Relaxed structures: GaAs

Shear strain was applied to GaAs between [11-20] and [1-100]. The strain is the decrease of the right angle between them, in hundredths of a radian. Only the atoms relaxed in the strained cells.

GaAs (P63mc), +2.25% shear strain between [11-20] and [1-100], relaxed in r2SCAN (VASP):
{"group": "P2_1", "cell": {"a": 3.955, "b": 6.589, "c": 3.994, "beta": 119.03}, "sites": [["As", "2a", 0.3326, 0.6261, 0.6721], ["Ga", "2a", 0.334, 0.9999, 0.665]]}

GaAs (P63mc), +4.5% shear strain between [11-20] and [1-100], relaxed in r2SCAN (VASP):
{"group": "P2_1", "cell": {"a": 3.917, "b": 6.589, "c": 3.995, "beta": 118.05}, "sites": [["As", "2a", 0.3354, 0.6261, 0.6782], ["Ga", "2a", 0.3303, 0.9999, 0.6625]]}

GaAs (P63mc), +6.75% shear strain between [11-20] and [1-100], relaxed in r2SCAN (VASP):
{"group": "P2_1", "cell": {"a": 3.878, "b": 6.589, "c": 3.996, "beta": 117.07}, "sites": [["As", "2a", 0.3338, 0.6262, 0.6818], ["Ga", "2a", 0.3314, 0.9998, 0.6626]]}
